Relaxed structures: Zr3TiS5Se3

The amount of Cl in Zr3TiS5Se3 was varied, by putting it in place of one S atom (site 5 of 5) in cells of 36 and 12 atoms. In each cell the atoms and the lattice relaxed.

Cl substituting for S (site 5 of 5) in Zr3TiS5Se3 (P3m1), 6.67% Cl, spin-polarized, relaxed in rVV10:
{"group": "P31m", "cell": {"a": 6.413, "c": 23.763}, "sites": [["Cl", "1a", 0, 0, 0.9422], ["S", "1a", 0, 0, 0.1865], ["S", "1a", 0, 0, 0.687], ["S", "2b", "1/3", "2/3", 0.1863], ["S", "2b", "1/3", "2/3", 0.6869], ["S", "2b", "1/3", "2/3", 0.942], ["S", "3c", 0, 0.3333, 0.5643], ["S", "3c", 0, 0.3334, 0.3093], ["Se", "1a", 0, 0, 0.4336], ["Se", "2b", "1/3", "2/3", 0.4336], ["Se", "3c", 0, 0.3228, 0.0616], ["Se", "3c", 0, 0.3336, 0.8177], ["Ti", "3c", 0, 0.6296, 0.9989], ["Zr", "3c", 0, 0.6666, 0.2479], ["Zr", "3c", 0, 0.6667, 0.7471], ["Zr", "3c", 0, 0.6667, 0.5042]]}
